Trigonal Mn3AsO4F3 from first principles

The starting structure is that of Sn3PO4F3 (R3), with Sn replaced by Mn, and P replaced by As.

VASP relaxed the atoms and the lattice in PBE+U, with PBE PAW potentials (O, F, Mn_pv, As), a 520 eV cutoff, Gaussian smearing of 0.05 eV, U = 3.9 eV on Mn d and 3×3×3 k-points along the computed cell's own vectors. r2SCAN was run once at that geometry, with no U, from the same starting spins. The spins are collinear and spin–orbit coupling is left out, so no moment has an orbital part. An atom's moment is the part within a sphere round it, so the atoms' moments needn't add up to the cell's. In a test, such moments on V to Ni lay typically 0.2 to 0.4 μB from measured ordered moments. In a test, a search of spin orders like the one below ended with antiparallel spins for three in four known antiferromagnets, and with parallel ones for seven in eight ferromagnets.

Computing times, on virtual CPUs of a shared Intel Xeon server
Method | k-points | Work | Runs | Total CPU time
PBE+U (VASP) | 3×3×3 | 1 cell of 22 atoms, relaxed | 8 | 8.6 h
r2SCAN (VASP) | 3×3×3 | 1 cell of 22 atoms, fixed geometry | 1 | 2.5 h
A total includes any relaxation, mostly from another method's geometry, and further runs for band edges, spin states, other properties or references, whose cells and meshes can differ.

A machine-learned potential finds that the relaxed structure, once disturbed, distorts and gains about 15 meV per atom or more. The atoms moved far, or the cell changed much in shape, as it relaxed. So its bonds may not be those of the starting structure. The PBE+U formation energy is against the pure elements, each relaxed by the same method but with no U on Mn. It includes the fitted corrections of Wang et al. (2021) that the Materials Project uses: −0.687 eV for each O, −0.462 eV for each F and −1.668 eV for each Mn. In a test on known compounds, such values lay typically 0.05 eV per atom from measured enthalpies, and over 0.18 in one case of ten. It doesn't show whether the crystal is stable against other compounds.

Property | Method and value
Net spin moment of the 22-atom cell | PBE+U gives 0.00 μB, r2SCAN gives 0.00 μB
Formation energy | PBE+U gives −2.251 eV/atom
Volume | PBE+U gives 19.39 Å³ per atom

In PBE+U the state given has antiparallel spins that cancel, and a gap at the computed k-points. Its spins started with sizes of 5 μB on Mn. The cell was doubled to hold this order. The crystal was first relaxed from a start with parallel spins, and two other patterns of signs were then tried at that geometry. The lower lay 21 meV per atom of Mn below the first state, so it was relaxed in its turn and is the one given. The first had parallel spins, with a net moment of 30.00 μB for this cell. An order that wasn't tried may lie lower. The relaxation kept the symmetry of the atoms and their starting spins. Any distortions of under 0.02 Å were then averaged out.

The crystal is trigonal (R3). Its 22-atom cell in JSON:
{"lattice_angstrom": [[0.0, 0.0, -7.5788], [6.9816, -4.0308, -1.2631], [-6.9816, -4.0308, -1.2631]], "species": ["O", "O", "O", "O", "O", "O", "O", "O", "F", "F", "F", "F", "F", "F", "Mn", "Mn", "Mn", "Mn", "Mn", "Mn", "As", "As"], "fractional": [[0.7616, 0.0, 0.0], [0.9414, 0.2375, 0.1871], [0.5602, 0.9496, 0.7625], [0.535, 0.8129, 0.0504], [0.2616, 0.0, 0.0], [0.4414, 0.2375, 0.1871], [0.0602, 0.9496, 0.7625], [0.035, 0.8129, 0.0504], [0.9894, 0.5864, 0.4853], [0.732, 0.5147, 0.1011], [0.7826, 0.8989, 0.4136], [0.4894, 0.5864, 0.4853], [0.232, 0.5147, 0.1011], [0.2826, 0.8989, 0.4136], [0.6624, 0.3661, 0.2352], [0.78, 0.7648, 0.1309], [0.8454, 0.8691, 0.6339], [0.1624, 0.3661, 0.2352], [0.28, 0.7648, 0.1309], [0.3454, 0.8691, 0.6339], [0.5106, 0.0, 0.0], [0.0106, 0.0, 0.0]]}

Spin moments in μB, in the same order of atoms:
PBE+U: 0.01 0.00 0.00 0.00 −0.01 0.00 0.00 0.00 0.00 0.00 0.00 0.00 0.00 0.00 4.62 −4.62 4.62 −4.62 4.62 −4.62 0.00 0.00
r2SCAN: 0.01 −0.01 0.00 0.00 −0.01 0.01 0.00 0.00 0.00 0.00 0.00 0.00 0.00 0.00 4.54 −4.53 4.54 −4.54 4.53 −4.54 0.00 0.00